Relaxed structures: PbSi9

In PbSi9, every Si atom was replaced by Ga or Ge. Each began in the structure of PbSi9, and the atoms and the lattice relaxed within its symmetry.

PbGa9 (C2), held on the lattice of PbSi9, relaxed in PBEsol:
{"group": "C2", "cell": {"a": 8.891, "b": 6.987, "c": 5.341, "beta": 93.53}, "sites": [["Ga", "2b", 0, 0.4996, 0.5], ["Ga", "4c", 0.1043, 0.8337, 0.7213], ["Ga", "4c", 0.1387, 0.5823, 0.1165], ["Ga", "4c", 0.1544, 0.1786, 0.5136], ["Ga", "4c", 0.2108, 0.9255, 0.207], ["Pb", "2a", 0, 0.2102, 0]]}
